Relaxed structures: KLi6TaO6

One point defect at a time was put into KLi6TaO6: K vacancy; Ta vacancy. The perfect cell has 56 atoms. Its lattice was held, and the atoms relaxed.

KLi6TaO6 (R-3m), relaxed in r2SCAN:
{"group": "R-3m", "cell": {"a": 8.191, "c": 7.188}, "sites": [["K", "3a", 0, 0, 0], ["Li", "18g", 0, 0.3441, 0.5], ["O", "18h", 0.0959, 0.5479, 0.3198], ["Ta", "3b", 0, 0, 0.5]]}

KLi6TaO6 (R-3m), relaxed in PBEsol:
{"group": "R-3m", "cell": {"a": 8.186, "c": 7.187}, "sites": [["K", "3a", 0, 0, 0], ["Li", "18g", 0, 0.3436, 0.5], ["O", "18h", 0.0959, 0.548, 0.32], ["Ta", "3b", 0, 0, 0.5]]}

KLi6TaO6 (R-3m), relaxed in r2SCAN+D3(BJ):
{"group": "R-3m", "cell": {"a": 8.139, "c": 7.148}, "sites": [["K", "3a", 0, 0, 0], ["Li", "18g", 0, 0.3444, 0.5], ["O", "18h", 0.095, 0.5475, 0.3202], ["Ta", "3b", 0, 0, 0.5]]}

A neutral K vacancy in KLi6TaO6 (R-3m), 56-atom cell, relaxed in r2SCAN:
{"group": "R-3m", "cell": {"a": 8.191, "c": 28.751}, "sites": [["K", "3b", 0, 0, 0.5], ["K", "6c", 0, 0, 0.2525], ["Li", "36i", 0.001, 0.346, 0.875], ["Li", "36i", 0.0088, 0.3216, 0.9591], ["O", "18h", 0.0935, 0.5468, 0.5785], ["O", "18h", 0.0953, 0.5476, 0.83], ["O", "18h", 0.0955, 0.5478, 0.0796], ["O", "18h", 0.0987, 0.5493, 0.3306], ["Ta", "6c", 0, 0, 0.1243], ["Ta", "6c", 0, 0, 0.3746]]}

A neutral K vacancy in KLi6TaO6 (R-3m), 56-atom cell, relaxed in PBEsol:
{"group": "R-3m", "cell": {"a": 8.186, "c": 28.749}, "sites": [["K", "3b", 0, 0, 0.5], ["K", "6c", 0, 0, 0.2529], ["Li", "36i", 0.0011, 0.3456, 0.875], ["Li", "36i", 0.0082, 0.3217, 0.959], ["O", "18h", 0.0937, 0.5469, 0.5786], ["O", "18h", 0.0954, 0.5477, 0.83], ["O", "18h", 0.0955, 0.5477, 0.0796], ["O", "18h", 0.0989, 0.5494, 0.3306], ["Ta", "6c", 0, 0, 0.1244], ["Ta", "6c", 0, 0, 0.3746]]}

A neutral K vacancy in KLi6TaO6 (R-3m), 56-atom cell, relaxed in r2SCAN+D3(BJ):
{"group": "R-3m", "cell": {"a": 8.139, "c": 28.593}, "sites": [["K", "3b", 0, 0, 0.5], ["K", "6c", 0, 0, 0.2523], ["Li", "36i", 0.0009, 0.3462, 0.875], ["Li", "36i", 0.0089, 0.3215, 0.9591], ["O", "18h", 0.0926, 0.5463, 0.5787], ["O", "18h", 0.0944, 0.5472, 0.83], ["O", "18h", 0.0946, 0.5473, 0.0796], ["O", "18h", 0.0978, 0.5489, 0.3307], ["Ta", "6c", 0, 0, 0.1243], ["Ta", "6c", 0, 0, 0.3746]]}

A neutral Ta vacancy in KLi6TaO6 (R-3m), 56-atom cell, spin-polarized, relaxed in r2SCAN:
{"group": "R-3m", "cell": {"a": 8.191, "c": 28.751}, "sites": [["K", "6c", 0, 0, 0.113], ["K", "6c", 0, 0, 0.3718], ["Li", "18f", 0, 0.3399, 0], ["Li", "18g", 0, 0.3474, 0.5], ["Li", "36i", 0.0011, 0.3277, 0.582], ["O", "18h", 0.062, 0.531, 0.7078], ["O", "18h", 0.0953, 0.5477, 0.4551], ["O", "18h", 0.0964, 0.5482, 0.2049], ["O", "18h", 0.0977, 0.5488, 0.9546], ["Ta", "3b", 0, 0, 0.5], ["Ta", "6c", 0, 0, 0.2498]]}

A neutral Ta vacancy in KLi6TaO6 (R-3m), 56-atom cell, spin-polarized, relaxed in PBEsol:
{"group": "R-3m", "cell": {"a": 8.186, "c": 28.749}, "sites": [["K", "6c", 0, 0, 0.1069], ["K", "6c", 0, 0, 0.3699], ["Li", "18f", 0, 0.3384, 0], ["Li", "18g", 0, 0.3485, 0.5], ["Li", "36i", 0.0004, 0.3259, 0.5823], ["O", "18h", 0.0567, 0.5284, 0.7078], ["O", "18h", 0.0942, 0.5471, 0.4548], ["O", "18h", 0.0964, 0.5482, 0.2047], ["O", "18h", 0.0991, 0.5496, 0.9548], ["Ta", "3b", 0, 0, 0.5], ["Ta", "6c", 0, 0, 0.2494]]}

A neutral Ta vacancy in KLi6TaO6 (R-3m), 56-atom cell, spin-polarized, relaxed in r2SCAN+D3(BJ):
{"group": "R-3m", "cell": {"a": 8.139, "c": 28.593}, "sites": [["K", "6c", 0, 0, 0.1279], ["K", "6c", 0, 0, 0.3859], ["Li", "18f", 0, 0.3473, 0], ["Li", "18g", 0, 0.339, 0.5], ["Li", "36i", 0.0021, 0.3288, 0.0821], ["O", "18h", 0.0655, 0.5328, 0.2077], ["O", "18h", 0.0948, 0.5474, 0.9553], ["O", "18h", 0.0955, 0.5477, 0.7051], ["O", "18h", 0.0965, 0.5482, 0.4548], ["Ta", "3a", 0, 0, 0], ["Ta", "6c", 0, 0, 0.2501]]}
